Relaxed structures: MgLa2GeO6

In MgLa2GeO6, one O atom in 18 was replaced by H or As. All runs used one cell of 30 atoms, in which the atoms and the lattice relaxed.

MgLa2GeO6 (R-3), relaxed in r2SCANh:
{"group": "R-3", "cell": {"a": 5.506, "c": 13.3}, "sites": [["Ge", "3b", 0, 0, 0.5], ["La", "6c", 0, 0, 0.2506], ["Mg", "3a", 0, 0, 0], ["O", "18f", 0.015, 0.4504, 0.2476]]}

H substituting for O in MgLa2GeO6 (R-3), 1 in 18, relaxed in r2SCAN:
30
Lattice="-2.7811 4.8089 0.0102 2.7428 4.7872 0.0161 -0.014 -0.0365 -13.4555" pbc="T T T"
O 1.083 7.455 -13.427
O 1.216 2.174 -13.305
Ge -0.039 6.344 -12.358
O 1.495 5.716 -11.445
O -1.168 5.223 -11.321
La -0.013 3.113 -11.245
O -0.269 7.762 -11.115
Mg -0.056 9.542 -10.118
O 0.235 1.707 -9.177
O 1.084 4.289 -8.962
La -0.078 6.391 -8.999
O -1.602 3.783 -8.776
Ge 0.021 3.176 -7.879
O -1.083 7.366 -6.968
La -2.772 4.771 -6.775
H 1.515 6.834 -6.734
O -0.255 4.618 -6.563
Mg -0.075 6.384 -5.554
O 0.2 8.208 -4.628
La -0.029 3.263 -4.476
O -1.68 5.953 -4.427
O 1.206 5.446 -4.294
Ge -0.005 0.018 -3.39
O -1.254 4.186 -2.453
O 1.605 3.684 -2.331
La -0.012 6.383 -2.224
O -0.233 1.415 -2.13
Mg -0.014 3.196 -1.143
O 0.204 4.973 -0.159
La -0.01 0.018 -0.03

H substituting for O in MgLa2GeO6 (R-3), 1 in 18, relaxed in PBEsol:
30
Lattice="-2.7756 4.8012 0.0095 2.7285 4.7742 0.0144 -0.0113 -0.0331 -13.4156" pbc="T T T"
O 1.063 7.465 -13.391
O 1.192 2.164 -13.255
Ge -0.042 6.331 -12.323
O 1.508 5.711 -11.426
O -1.157 5.187 -11.291
La -0.008 3.101 -11.214
O -0.286 7.739 -11.065
Mg -0.062 9.522 -10.091
O 0.252 1.716 -9.174
La -0.085 6.385 -8.977
O 1.07 4.311 -8.936
O -1.621 3.775 -8.734
Ge 0.018 3.165 -7.854
O -1.073 7.35 -6.962
La -2.754 4.749 -6.758
H 1.529 6.818 -6.728
O -0.276 4.597 -6.52
Mg -0.079 6.373 -5.539
O 0.204 8.204 -4.64
La -0.036 3.265 -4.456
O -1.689 5.973 -4.41
O 1.177 5.433 -4.269
Ge -0.006 0.021 -3.38
O -1.236 4.185 -2.456
O 1.602 3.648 -2.329
La -0.015 6.364 -2.217
O -0.25 1.403 -2.101
Mg -0.017 3.189 -1.139
O 0.214 4.969 -0.179
La -0.014 0.023 -0.03

H substituting for O in MgLa2GeO6 (R-3), 1 in 18, relaxed in r2SCAN+rVV10:
30
Lattice="-2.7702 4.7876 0.006 2.7645 4.7845 0.0343 -0.069 -0.0567 -13.2577" pbc="T T T"
O -1.547 6.855 -13.218
O 1.088 7.399 -13.196
Ge -0.07 6.316 -12.155
O -1.247 5.23 -11.135
O 1.422 5.783 -11.127
La -0.078 3.108 -11.03
O -0.389 7.789 -11.017
Mg 2.681 4.701 -9.94
O 0.211 1.59 -8.862
O 1.047 4.183 -8.835
La -0.106 6.327 -8.828
O -1.597 3.647 -8.743
Ge -0.037 3.146 -7.709
H 1.381 6.756 -6.78
La 2.706 4.782 -6.66
O -1.137 7.429 -6.75
O -0.335 4.673 -6.557
Mg -0.045 6.374 -5.485
O 0.357 8.123 -4.482
La 0.025 3.25 -4.424
O 1.341 5.373 -4.413
O -1.576 5.916 -4.317
Ge -2.75 4.812 -3.346
O 1.58 3.722 -2.33
O -1.288 4.256 -2.288
O -0.324 1.477 -2.187
La 0.006 6.387 -2.179
Mg -0.001 3.193 -1.116
O 0.315 4.9 -0.051
La 0.002 0.014 -0.022

H substituting for O in MgLa2GeO6 (R-3), 1 in 18, relaxed in HSE06:
30
Lattice="-2.7778 4.7981 0.0127 2.7469 4.7806 0.0108 0.0049 -0.0323 -13.4484" pbc="T T T"
O 1.096 7.462 -13.419
O 1.23 2.164 -13.296
Ge -0.015 6.334 -12.354
O 1.525 5.719 -11.452
O -1.136 5.194 -11.336
La 0.013 3.102 -11.248
O -0.261 7.741 -11.104
Mg -0.027 9.53 -10.119
O 0.288 1.723 -9.206
La -0.056 6.395 -8.993
O 1.104 4.314 -8.935
O -1.585 3.772 -8.767
Ge 0.046 3.168 -7.878
O -1.051 7.355 -6.977
La -2.734 4.737 -6.774
H 1.514 6.801 -6.76
O -0.278 4.584 -6.532
Mg -0.072 6.369 -5.548
O 0.218 8.206 -4.628
La -0.031 3.268 -4.458
O -1.696 5.961 -4.421
O 1.193 5.429 -4.275
Ge -0.008 0.024 -3.387
O -1.243 4.196 -2.456
O 1.622 3.668 -2.334
La -0.002 6.37 -2.219
O -0.248 1.411 -2.122
Mg -0.01 3.194 -1.141
O 0.229 4.975 -0.171
La -0.013 0.025 -0.032

As substituting for O in MgLa2GeO6 (R-3), 1 in 18, spin-polarized, relaxed in r2SCAN:
30
Lattice="-2.8161 4.8853 0.0985 2.7008 4.8188 -0.0108 0.2618 -0.1202 -14.2797" pbc="T T T"
O 1.55 2.378 -14.063
O 1.386 7.41 -14.129
Ge 0.179 6.338 -13.137
O 1.624 5.426 -12.275
La 0.21 3.124 -12.172
O -1.023 5.268 -12.141
O 0.172 7.678 -11.746
Mg -2.51 4.731 -10.828
O 0.425 1.773 -10.148
La 0.191 6.229 -9.842
O 1.559 4.199 -9.566
O -1.04 4.093 -9.482
Ge 0.396 3.01 -8.81
O -1.001 7.141 -7.652
La -2.336 4.449 -7.222
As 1.677 6.735 -7.239
O -0.294 4.68 -6.336
Mg -0.258 6.462 -5.486
O -0.167 8.459 -4.83
La -0.103 3.359 -4.465
O -1.719 6.107 -4.215
O 1.095 5.797 -4.109
Ge 2.61 4.885 -3.476
O -1.442 4.032 -2.499
O 1.462 3.773 -2.409
La -0.161 6.52 -2.216
O -0.098 1.348 -1.97
Mg -0.083 3.244 -1.174
O -0.054 5.109 -0.203
La 2.671 4.813 -0.081

As substituting for O in MgLa2GeO6 (R-3), 1 in 18, spin-polarized, relaxed in PBEsol:
30
Lattice="-2.8106 4.8705 0.098 2.6847 4.7979 -0.0142 0.2703 -0.1149 -14.1966" pbc="T T T"
O 1.539 2.393 -13.973
O 1.378 7.41 -14.04
Ge 0.173 6.319 -13.059
O 1.619 5.389 -12.207
La 0.205 3.12 -12.094
O -1.028 5.232 -12.08
O 0.171 7.641 -11.65
Mg -2.502 4.719 -10.756
O 0.448 1.78 -10.094
La 0.186 6.207 -9.765
O 1.565 4.216 -9.47
O -1.04 4.089 -9.42
Ge 0.4 3.007 -8.731
O -0.951 7.095 -7.597
La -2.316 4.415 -7.202
As 1.685 6.687 -7.173
O -0.265 4.644 -6.334
Mg -0.286 6.45 -5.49
O -0.157 8.445 -4.844
La -0.112 3.356 -4.443
O -1.721 6.119 -4.192
O 1.064 5.777 -4.097
Ge 2.59 4.867 -3.471
O -1.436 4.019 -2.499
O 1.45 3.737 -2.411
La -0.173 6.498 -2.213
O -0.113 1.338 -1.948
Mg -0.091 3.234 -1.17
O -0.063 5.101 -0.225
La 2.648 4.788 -0.077

As substituting for O in MgLa2GeO6 (R-3), 1 in 18, spin-polarized, relaxed in r2SCAN+rVV10:
30
Lattice="-2.8064 4.8678 0.0904 2.6954 4.8038 -0.0127 0.2474 -0.106 -14.1762" pbc="T T T"
O 1.53 2.377 -13.977
O 1.373 7.398 -14.031
Ge 0.16 6.333 -13.045
O 1.592 5.436 -12.154
La 0.197 3.128 -12.071
O -1.05 5.266 -12.067
O 0.134 7.679 -11.668
Mg -2.514 4.73 -10.745
O 0.433 1.776 -10.055
La 0.185 6.223 -9.766
O 1.569 4.196 -9.458
O -1.032 4.082 -9.437
Ge 0.39 3.017 -8.719
O -1.008 7.112 -7.562
La -2.339 4.448 -7.17
As 1.663 6.723 -7.182
O -0.252 4.652 -6.345
Mg -0.265 6.441 -5.486
O -0.161 8.425 -4.808
La -0.101 3.347 -4.449
O -1.718 6.076 -4.226
O 1.084 5.773 -4.105
Ge 2.599 4.871 -3.463
O -1.44 4.03 -2.482
O 1.455 3.764 -2.397
La -0.159 6.498 -2.213
O -0.109 1.355 -1.975
Mg -0.084 3.236 -1.17
O -0.033 5.085 -0.202
La 2.659 4.8 -0.082

As substituting for O in MgLa2GeO6 (R-3), 1 in 18, spin-polarized, relaxed in r2SCANh:
30
Lattice="-2.8079 4.8752 0.0988 2.6937 4.8092 -0.0102 0.2608 -0.1215 -14.2506" pbc="T T T"
O 1.381 7.388 -14.101
O 1.548 2.366 -14.037
Ge 0.179 6.323 -13.111
O 1.618 5.419 -12.247
La 0.21 3.116 -12.148
O -1.019 5.26 -12.116
O 0.171 7.663 -11.728
Mg -2.502 4.72 -10.807
O 0.424 1.768 -10.126
La 0.192 6.214 -9.826
O 1.553 4.186 -9.55
O -1.034 4.08 -9.463
Ge 0.396 3.003 -8.796
O -0.998 7.131 -7.64
La -2.331 4.44 -7.204
As 1.673 6.724 -7.229
O -0.3 4.671 -6.318
Mg -0.255 6.446 -5.469
O -0.169 8.441 -4.812
La -0.102 3.353 -4.454
O -1.714 6.09 -4.204
O 1.095 5.783 -4.099
Ge 2.603 4.875 -3.465
O -1.441 4.025 -2.491
O 1.459 3.769 -2.401
La -0.161 6.507 -2.209
O -0.098 1.346 -1.968
Mg -0.082 3.236 -1.172
O -0.053 5.096 -0.196
La 2.665 4.802 -0.081

As substituting for O in MgLa2GeO6 (R-3), 1 in 18, spin-polarized, relaxed in HSE06:
30
Lattice="-2.8128 4.8866 0.1034 2.6886 4.8147 -0.0112 0.2742 -0.1266 -14.3078" pbc="T T T"
O 1.377 7.408 -14.159
O 1.553 2.375 -14.069
Ge 0.191 6.326 -13.162
O 1.648 5.404 -12.343
La 0.213 3.118 -12.209
O -0.989 5.251 -12.152
O 0.206 7.651 -11.762
Mg -2.5 4.725 -10.854
O 0.414 1.783 -10.193
La 0.183 6.22 -9.861
O 1.528 4.21 -9.623
O -1.052 4.102 -9.465
Ge 0.395 3.01 -8.854
O -0.976 7.16 -7.715
As 1.685 6.723 -7.261
La -2.323 4.432 -7.23
O -0.328 4.688 -6.31
Mg -0.252 6.455 -5.458
O -0.181 8.464 -4.837
La -0.097 3.363 -4.464
O -1.719 6.122 -4.187
O 1.091 5.788 -4.091
Ge 2.606 4.877 -3.471
O -1.431 4.017 -2.518
O 1.468 3.756 -2.408
La -0.17 6.515 -2.208
O -0.087 1.328 -1.952
Mg -0.083 3.235 -1.176
O -0.082 5.117 -0.209
La 2.666 4.8 -0.077
